Relaxed structures from a DFT study of Ta on Ti's site in BaTiO3 (P4mm)

They can include metastable forms and reference structures, such as a clean host or a free molecule. Learned potentials proposed many of the starting structures, and made any amorphous part.

A periodic cell (12 Ba, 36 O, 1 Ta and 11 Ti atoms, charge +1), relaxed in r2SCAN:
60
Lattice="-3.972 -7.944 -4.1134 3.972 -7.944 4.1134 -7.944 3.972 4.1134" pbc="T T T"
Ti -6.009 -5.963 -2.159
O -1.983 -11.912 -2.002
O -3.964 -9.929 -2.013
O -5.955 -7.942 -2.002
O -1.98 -7.945 -1.984
O -7.941 -5.961 -2.02
O -3.971 -5.958 -1.999
O -1.981 -3.968 -1.986
Ba -4.003 -7.968 0.003
Ba -7.935 -3.986 -0.041
Ba -4.002 -3.951 -0.004
O -1.987 -13.903 0.113
O -5.963 -9.936 0.112
O -1.985 -9.931 0.112
O -9.924 -5.953 0.116
O -5.961 -5.956 0.114
O -1.983 -5.954 0.056
O -5.962 -1.977 0.12
O -1.983 -1.983 0.113
Ti -5.97 -9.938 1.958
Ti -1.998 -9.941 1.952
Ti -9.932 -5.995 1.957
Ti -5.973 -5.961 1.956
Ti -1.993 -5.959 1.974
Ta -9.933 -1.989 2.032
Ti -5.926 -1.983 1.962
Ti -1.98 -1.98 1.954
O -5.955 -11.923 2.107
O -1.983 -11.917 2.11
O -7.946 -9.933 2.105
O -3.966 -9.932 2.101
O 0.01 -9.931 2.1
O -5.955 -7.943 2.109
O -1.98 -7.932 2.096
O 1.989 -7.945 2.108
O -7.941 -5.957 2.106
O -3.955 -5.956 2.085
O -0.001 -5.956 2.087
O -5.953 -3.967 2.111
O -1.983 -3.978 2.094
O -7.941 -1.983 2.122
O -3.969 -1.984 2.1
O -5.954 0.004 2.107
Ba -7.958 -7.934 4.072
Ba -3.964 -7.932 4.063
Ba -0.008 -7.944 4.074
Ba -7.922 -3.996 4.111
Ba -3.974 -3.971 4.081
Ba -0.011 -3.971 4.083
Ba -7.92 0.022 4.11
Ba -3.972 -0.002 4.088
O -5.956 -9.93 4.215
O -5.949 -5.962 4.229
O -1.986 -5.956 4.205
O -5.953 -1.981 4.226
Ti -2.01 -5.96 6.061
Ti -5.967 -5.928 6.067
Ti -5.958 -1.99 6.065
O -3.967 -5.961 6.213
Ba -3.984 -3.985 8.186

A periodic cell (26 Ba, 78 O, 1 Ta and 25 Ti atoms, charge +1), relaxed in r2SCAN:
130
Lattice="11.9159 3.972 0 0 11.9159 -4.1134 3.972 0 12.3402" pbc="T T T"
Ti 1.988 9.878 -2.154
Ti 5.957 9.929 -2.157
Ti 9.921 9.929 -2.168
Ti 9.941 13.9 -2.159
O 1.987 7.944 -2.002
O 5.959 7.948 -2.008
O 3.971 9.933 -2.002
O 7.944 9.932 -2.009
O 11.918 9.93 -2.009
O 1.987 11.917 -1.982
O 5.958 11.922 -2.002
O 9.93 11.92 -2.009
O 7.948 13.904 -2.004
O 11.922 13.904 -2.003
Ba 3.986 3.984 -0.043
Ba 7.941 3.973 -0.04
Ba 3.978 7.944 -0.029
Ba 7.939 7.946 -0.034
Ba 11.896 7.955 -0.044
Ba 3.999 11.891 0.002
Ba 7.946 11.909 -0.025
Ba 11.906 11.913 -0.028
O 1.984 1.986 0.113
O 5.957 1.988 0.124
O 1.985 5.956 0.124
O 5.958 5.958 0.118
O 9.929 5.957 0.121
O 1.986 9.926 0.117
O 5.961 9.926 0.122
O 9.929 9.925 0.115
O 9.926 13.898 0.118
Ta 1.985 1.985 2.03
Ti 6.007 1.985 1.958
Ti 1.976 6.004 1.96
Ti 5.939 5.959 1.958
Ti 9.877 5.955 1.958
Ti 1.982 9.938 1.955
Ti 5.96 9.922 1.965
Ti 9.923 9.924 1.957
Ti 9.92 13.891 1.962
O 3.975 1.987 2.128
O 1.987 3.973 2.13
O 5.958 3.972 2.113
O 9.931 3.974 2.112
O 3.969 5.956 2.111
O 7.944 5.956 2.11
O 11.917 5.957 2.128
O 1.986 7.945 2.111
O 5.958 7.939 2.114
O 9.931 7.938 2.112
O 3.972 9.928 2.108
O 7.947 9.925 2.111
O 11.921 9.926 2.109
O 5.956 11.914 2.111
O 9.93 11.911 2.109
O 11.919 13.901 2.106
Ba 11.888 3.948 4.116
Ba 3.995 3.996 4.117
Ba 7.941 3.971 4.096
Ba 3.971 7.948 4.091
Ba 7.939 7.945 4.093
Ba 11.887 7.966 4.115
Ba 3.972 11.915 4.082
Ba 7.941 11.912 4.085
Ba 11.908 11.918 4.088
O 1.986 1.986 4.18
O 5.961 1.985 4.231
O 5.959 5.961 4.234
O 9.926 5.956 4.231
O 5.956 9.929 4.23
O 9.927 9.93 4.232
O 13.901 9.932 4.227
O 9.927 13.9 4.225
O 13.899 13.906 4.221
Ti 5.96 1.982 6.07
Ti 5.956 5.965 6.077
Ti 9.917 5.955 6.071
Ti 13.897 5.961 6.096
Ti 5.95 9.929 6.069
Ti 9.922 9.932 6.073
Ti 13.896 9.937 6.065
Ti 9.924 13.901 6.063
Ti 13.892 13.903 6.061
O 3.962 1.986 6.208
O 7.943 1.983 6.223
O 5.956 3.973 6.223
O 9.931 3.97 6.221
O 13.903 3.983 6.209
O 3.973 5.958 6.22
O 7.947 5.958 6.225
O 11.929 5.957 6.208
O 5.957 7.947 6.227
O 9.932 7.944 6.223
O 13.902 7.934 6.208
O 3.97 9.933 6.219
O 7.944 9.931 6.224
O 11.918 9.929 6.218
O 5.956 11.917 6.224
O 9.928 11.918 6.223
O 13.901 11.917 6.217
O 11.915 13.904 6.217
Ba 3.97 3.971 8.193
Ba 7.943 3.968 8.195
Ba 11.91 3.972 8.194
Ba 3.965 7.94 8.192
Ba 7.946 7.941 8.195
Ba 11.913 7.946 8.194
Ba 7.957 11.903 8.186
Ba 11.918 11.914 8.191
Ba 15.87 15.874 8.182
O 5.953 1.984 8.339
O 5.958 5.958 8.341
O 9.932 5.959 8.335
O 13.901 5.958 8.319
O 9.929 9.933 8.342
O 13.9 9.928 8.334
O 13.901 13.905 8.342
O 5.957 9.932 8.351
Ti 5.953 1.979 10.175
Ti 5.955 5.938 10.176
Ti 9.93 5.962 10.173
Ti 13.895 5.957 10.17
O 3.969 1.987 10.33
O 7.943 1.987 10.334
O 5.957 3.973 10.336
O 9.929 3.976 10.332
O 13.901 3.976 10.326
O 7.945 5.96 10.332
O 11.921 5.961 10.326
O 13.902 7.944 10.327

A periodic cell (12 Ba, 36 O, 1 Ta and 11 Ti atoms, charge +1), relaxed in HSE06:
60
Lattice="-3.972 -7.944 -4.1134 3.972 -7.944 4.1134 -7.944 3.972 4.1134" pbc="T T T"
Ti -6.015 -5.966 -2.182
O -1.978 -11.909 -1.998
O -3.961 -9.927 -2.005
O -5.951 -7.943 -2.002
O -1.977 -7.938 -1.973
O -7.935 -5.958 -2.015
O -3.962 -5.959 -1.985
O -1.978 -3.972 -1.976
Ba -7.937 -3.987 -0.068
Ba -4.01 -7.972 -0.011
Ba -3.999 -3.948 -0.013
O -1.984 -13.902 0.14
O -5.962 -9.934 0.141
O -1.984 -9.932 0.139
O -9.923 -5.952 0.148
O -5.962 -5.955 0.141
O -1.983 -5.958 0.078
O -5.962 -1.98 0.149
O -1.98 -1.98 0.141
Ti -5.977 -9.94 1.937
Ti -2.002 -9.943 1.932
Ti -9.938 -5.997 1.939
Ti -5.977 -5.961 1.935
Ti -1.995 -5.958 1.945
Ti -5.924 -1.981 1.942
Ti -1.982 -1.983 1.934
Ta -9.935 -1.987 2.023
O -5.955 -11.923 2.108
O -1.98 -11.917 2.112
O -7.944 -9.931 2.112
O -3.963 -9.931 2.104
O 0.014 -9.931 2.109
O -5.954 -7.942 2.11
O -1.982 -7.928 2.096
O 1.992 -7.947 2.112
O -7.938 -5.955 2.112
O -3.948 -5.959 2.089
O 0.001 -5.958 2.095
O -5.955 -3.965 2.112
O -1.981 -3.979 2.095
O -7.941 -1.986 2.131
O -3.968 -1.985 2.102
O -5.957 0.006 2.111
Ba -3.962 -7.93 4.044
Ba -7.957 -7.933 4.056
Ba -0.013 -7.939 4.061
Ba -7.92 -3.994 4.105
Ba -3.969 -3.968 4.057
Ba -0.02 -3.976 4.061
Ba -7.92 0.021 4.103
Ba -3.975 -0.005 4.062
O -5.953 -9.931 4.242
O -1.99 -5.958 4.228
O -5.95 -5.96 4.26
O -5.953 -1.983 4.256
Ti -2.015 -5.962 6.036
Ti -5.965 -1.991 6.046
Ti -5.974 -5.928 6.051
O -3.963 -5.96 6.218
Ba -3.985 -3.986 8.166

A periodic cell (12 Ba, 36 O, 1 Ta and 11 Ti atoms, net moment 1 μB), relaxed in HSE06:
60
Lattice="-3.972 -7.944 -4.1134 3.972 -7.944 4.1134 -7.944 3.972 4.1134" pbc="T T T"
Ti -6.013 -5.965 -2.184
O -1.986 -11.903 -2.014
O -3.964 -9.925 -2.011
O -5.958 -7.935 -2.01
O -1.986 -7.936 -1.984
O -7.941 -5.958 -2.022
O -3.965 -5.956 -1.987
O -1.983 -3.973 -1.988
Ba -7.934 -3.981 -0.064
Ba -4.003 -7.969 -0.007
Ba -3.996 -3.948 -0.011
O -1.988 -13.9 0.123
O -5.963 -9.932 0.125
O -1.985 -9.933 0.124
O -9.924 -5.951 0.13
O -5.964 -5.952 0.126
O -1.986 -5.954 0.057
O -5.961 -1.977 0.131
O -1.98 -1.977 0.122
Ti -5.971 -9.938 1.937
Ti -2.001 -9.941 1.933
Ti -9.926 -5.997 1.939
Ti -5.967 -5.96 1.934
Ti -5.916 -1.983 1.941
Ti -1.972 -1.983 1.932
Ti -1.988 -5.958 1.96
Ta -9.932 -1.986 2.031
O -5.963 -11.924 2.094
O -1.987 -11.918 2.105
O -7.95 -9.932 2.108
O -3.969 -9.933 2.102
O 0.017 -9.932 2.105
O -5.964 -7.939 2.1
O -1.986 -7.933 2.087
O 1.988 -7.95 2.098
O -7.95 -5.953 2.111
O -3.963 -5.956 2.09
O -0.002 -5.956 2.09
O -5.961 -3.959 2.104
O -1.985 -3.97 2.084
O -7.951 -1.981 2.132
O -3.979 -1.98 2.099
O -5.96 0.008 2.098
Ba -3.963 -7.933 4.042
Ba -7.959 -7.934 4.052
Ba -0.007 -7.941 4.058
Ba -7.926 -3.992 4.099
Ba -3.968 -3.968 4.056
Ba -0.012 -3.97 4.062
Ba -7.922 0.023 4.097
Ba -3.966 -0.001 4.063
O -5.958 -9.93 4.233
O -5.954 -5.958 4.245
O -1.99 -5.956 4.201
O -5.953 -1.979 4.241
Ti -2.013 -5.96 6.034
Ti -5.957 -1.988 6.048
Ti -5.973 -5.922 6.051
O -3.965 -5.96 6.213
Ba -3.984 -3.982 8.164

A periodic cell (12 Ba, 36 O, 1 Ta and 11 Ti atoms, charge +1), relaxed in DD-RSH-CAM:
60
Lattice="-3.972 -7.944 -4.1134 3.972 -7.944 4.1134 -7.944 3.972 4.1134" pbc="T T T"
Ti -6.018 -5.966 -2.185
O -1.982 -11.907 -2.002
O -3.961 -9.931 -2.007
O -5.955 -7.943 -2.003
O -1.978 -7.936 -1.968
O -7.931 -5.959 -2.017
O -3.957 -5.958 -1.979
O -1.977 -3.975 -1.972
Ba -7.939 -3.984 -0.066
Ba -4.01 -7.972 -0.011
Ba -4.006 -3.947 -0.016
O -1.985 -13.903 0.148
O -5.963 -9.935 0.15
O -1.983 -9.936 0.147
O -5.965 -5.955 0.149
O -1.98 -5.954 0.082
O -1.979 -1.978 0.149
O -9.924 -5.953 0.162
O -5.96 -1.979 0.157
Ti -5.979 -9.941 1.934
Ti -2.005 -9.946 1.927
Ti -9.939 -5.998 1.941
Ti -5.982 -5.961 1.93
Ti -1.999 -5.96 1.93
Ti -5.926 -1.983 1.938
Ti -1.984 -1.981 1.929
Ta -9.934 -1.988 2.022
O -5.955 -11.923 2.104
O -1.983 -11.916 2.112
O -7.941 -9.933 2.109
O -3.96 -9.93 2.102
O 0.017 -9.929 2.106
O -5.952 -7.941 2.107
O -1.98 -7.926 2.092
O 1.991 -7.948 2.109
O -7.936 -5.959 2.115
O -3.944 -5.957 2.087
O 0.003 -5.957 2.089
O -5.951 -3.965 2.112
O -1.98 -3.98 2.091
O -7.942 -1.983 2.139
O -3.97 -1.986 2.101
O -5.953 0.006 2.108
Ba -3.962 -7.931 4.038
Ba -7.959 -7.938 4.053
Ba -0.014 -7.939 4.055
Ba -7.921 -3.998 4.097
Ba -3.97 -3.974 4.055
Ba -0.018 -3.975 4.062
Ba -7.917 0.028 4.096
Ba -3.974 -0.001 4.064
O -5.952 -9.931 4.247
O -1.989 -5.958 4.236
O -5.952 -5.962 4.27
O -5.951 -1.983 4.265
Ti -2.019 -5.962 6.03
Ti -5.976 -5.927 6.049
Ti -5.965 -1.991 6.043
O -3.959 -5.958 6.218
Ba -3.983 -3.982 8.165

A periodic cell (12 Ba, 36 O, 1 Ta and 11 Ti atoms, net moment 1 μB), relaxed in DD-RSH-CAM:
60
Lattice="-3.972 -7.944 -4.1134 3.972 -7.944 4.1134 -7.944 3.972 4.1134" pbc="T T T"
Ti -6.027 -5.966 -2.191
O -1.972 -11.897 -2.013
O -3.988 -9.905 -2.012
O -5.959 -7.905 -2.002
O -1.984 -7.936 -1.981
O -7.93 -5.951 -2.041
O -3.957 -5.95 -1.992
O -1.967 -3.965 -1.989
Ba -7.937 -3.986 -0.07
Ba -4.007 -7.962 -0.021
O -1.985 -5.951 0.042
Ba -3.997 -3.954 -0.027
O -1.971 -13.9 0.126
O -1.996 -9.951 0.12
O -5.969 -9.92 0.148
O -9.924 -5.951 0.145
O -5.986 -5.953 0.138
O -5.964 -1.99 0.144
O -1.974 -1.96 0.119
Ti -6.001 -9.939 1.944
Ti -2.031 -9.919 1.922
Ti -9.881 -6.002 1.939
Ti -5.928 -5.968 1.933
Ti -5.903 -1.998 1.935
Ti -1.929 -2.008 1.924
Ti -1.987 -5.961 1.984
Ta -9.93 -1.986 2.044
O -5.957 -11.931 2.085
O -1.979 -11.931 2.115
O -3.97 -9.952 2.094
O -7.915 -9.939 2.112
O 0.045 -9.945 2.101
O -1.98 -8.049 2.102
O 2.016 -7.963 2.096
O -5.98 -7.946 2.108
O -7.993 -5.951 2.122
O -4.08 -5.958 2.096
O 0.106 -5.962 2.096
O -5.984 -3.947 2.111
O -1.993 -3.861 2.097
O -7.946 -1.971 2.127
O -4.016 -1.959 2.088
O -5.96 0.031 2.088
Ba -3.976 -7.95 4.041
Ba -3.967 0.003 4.049
Ba 0.002 -7.951 4.065
Ba -7.963 -7.944 4.066
Ba -7.934 -3.988 4.094
Ba -3.983 -3.958 4.051
Ba -0.009 -3.965 4.068
Ba -7.915 0.022 4.084
O -5.948 -9.931 4.241
O -1.991 -5.957 4.183
O -5.936 -1.976 4.249
O -5.964 -5.96 4.263
Ti -2.041 -5.967 6.007
Ti -5.989 -1.986 6.047
Ti -6.002 -5.917 6.052
O -3.929 -5.959 6.197
Ba -3.974 -3.978 8.17

A periodic cell (12 Ba, 36 O and 12 Ti atoms), relaxed in DD-RSH-CAM:
60
Lattice="-3.972 -7.944 -4.1134 3.972 -7.944 4.1134 -7.944 3.972 4.1134" pbc="T T T"
Ti -5.987 -5.967 -2.19
O -1.992 -11.912 -1.994
O -4.014 -9.932 -2.004
O -5.957 -7.93 -2.005
O -1.991 -7.943 -2.004
O -3.944 -5.956 -2.007
O -7.906 -5.947 -2.012
O -1.976 -3.966 -2.005
Ba -3.978 -7.945 -0.063
Ba -7.942 -3.976 -0.05
Ba -3.968 -3.977 -0.055
O -1.978 -13.898 0.132
O -9.925 -5.958 0.15
O -5.956 -1.99 0.139
O -1.985 -1.991 0.149
O -5.963 -9.92 0.153
O -1.99 -9.92 0.151
O -5.953 -5.959 0.162
O -1.987 -5.958 0.182
Ti -6.006 -9.936 1.941
Ti -2.038 -9.925 1.94
Ti -9.886 -5.966 1.934
Ti -5.928 -5.974 1.944
Ti -9.937 -1.99 1.917
Ti -5.94 -2.009 1.927
Ti -1.946 -2.01 1.938
Ti -1.993 -5.968 1.96
O -5.94 -11.903 2.108
O -1.97 -11.906 2.111
O -7.917 -9.924 2.11
O -3.938 -9.921 2.109
O 0.04 -9.924 2.11
O -5.956 -7.932 2.12
O -1.98 -7.938 2.125
O 1.998 -7.941 2.118
O -7.977 -5.962 2.11
O -3.985 -5.961 2.118
O 0.009 -5.955 2.12
O -5.97 -3.97 2.115
O -1.994 -3.966 2.122
O -7.95 -1.988 2.11
O -4.009 -1.987 2.111
O -5.951 0.021 2.105
Ba -7.942 -0.001 4.047
Ba -3.977 -0.004 4.049
Ba -0.002 -7.952 4.086
Ba -7.959 -7.943 4.081
Ba -3.982 -7.948 4.091
Ba -7.957 -3.965 4.062
Ba -3.987 -3.964 4.073
Ba -0.01 -3.965 4.08
O -5.954 -9.93 4.242
O -1.982 -5.95 4.24
O -5.962 -5.95 4.259
O -5.966 -1.982 4.281
Ti -6.015 -5.951 6.049
Ti -2.034 -5.969 6.039
Ti -5.998 -1.983 6.064
O -3.927 -5.946 6.216
Ba -3.975 -3.979 8.184
